Relaxed structures: Ta3Nb3C2N4

In Ta3Nb3C2N4, every N atom was replaced by P or As. Each began in the structure of Ta3Nb3C2N4, and the atoms and the lattice relaxed within its symmetry.

Ta3Nb3C2N4 (P-3m1), unstable to distortion according to a learned potential, relaxed in rSCAN (GPAW):
{"group": "P-3m1", "cell": {"a": 3.125, "c": 15.341}, "sites": [["C", "2d", "1/3", "2/3", 0.9147], ["N", "2c", 0, 0, 0.2574], ["N", "2d", "1/3", "2/3", 0.4188], ["Nb", "1a", 0, 0, 0], ["Nb", "2d", "1/3", "2/3", 0.1661], ["Ta", "1b", 0, 0, 0.5], ["Ta", "2d", "1/3", "2/3", 0.6647]]}

Ta3Nb3C2As4 (P-3m1), unstable to distortion according to a learned potential, relaxed in rSCAN (GPAW):
{"group": "P-3m1", "cell": {"a": 3.289, "c": 19.79}, "sites": [["As", "2c", 0, 0, 0.2196], ["As", "2d", "1/3", "2/3", 0.4066], ["C", "2d", "1/3", "2/3", 0.9336], ["Nb", "1a", 0, 0, 0], ["Nb", "2d", "1/3", "2/3", 0.1177], ["Ta", "1b", 0, 0, 0.5], ["Ta", "2d", "1/3", "2/3", 0.6874]]}
